Hexagonal Hf5FeBi3 from first principles

The starting structure is that of Ti5CuSb3 (P63/mcm), with Cu replaced by Fe, Ti replaced by Hf, and Sb replaced by Bi.

VASP relaxed the atoms and the lattice in PBE, with PBE PAW potentials (Fe_pv, Hf_pv, Bi), a 520 eV cutoff, Gaussian smearing of 0.1 eV and 4×4×5 k-points along the computed cell's own vectors. The spins are collinear and spin–orbit coupling is left out, so no moment has an orbital part. An atom's moment is the part within a sphere round it, so the atoms' moments needn't add up to the cell's.

Computing times, on virtual CPUs of a shared Intel Xeon server
Method | k-points | Work | Runs | Total CPU time
PBE (VASP) | 4×4×5 | 1 cell of 18 atoms, relaxed | 3 | 1.7 h
A total includes any relaxation, mostly from another method's geometry, and further runs for band edges, spin states, other properties or references, whose cells and meshes can differ.

The PBE formation energy is against the pure elements, each relaxed by the same method, and has no fitted corrections. In a test on known compounds, such values lay typically 0.05 eV per atom from measured enthalpies, and over 0.18 in one case of ten. It doesn't show whether the crystal is stable against other compounds.

The crystal is hexagonal, P63/mcm (No. 193), with a = 8.847 Å, c = 5.841 Å. These and the sites are of the conventional cell, and the computed one has 18 atoms.

Element | Site | Position | Spin moment in PBE (μB)
Fe | 2b | 0, 0, 0 | 0.00
Hf | 4d | 1/3, 2/3, 0 | 0.00
Hf | 6g | 0, 0.2340, 1/4 | 0.00
Bi | 6g | 0, 0.6023, 1/4 | 0.00

Property | Method and value
Net spin moment of the 18-atom cell | PBE gives 0.00 μB
Formation energy | PBE gives −0.127 eV/atom
Volume | PBE gives 22.00 Å³ per atom

In PBE the state given has no atom with a moment of 0.1 μB or more, and no gap or one of under 0.1 eV. Its spins started with sizes of 3 μB on Fe. The crystal was first relaxed from a start with parallel spins, and one other pattern of signs was then tried at that geometry. That ended with much the same moments as the first. An order that wasn't tried may lie lower. The relaxation kept the symmetry of the atoms and their starting spins. Any distortions of under 0.02 Å were then averaged out.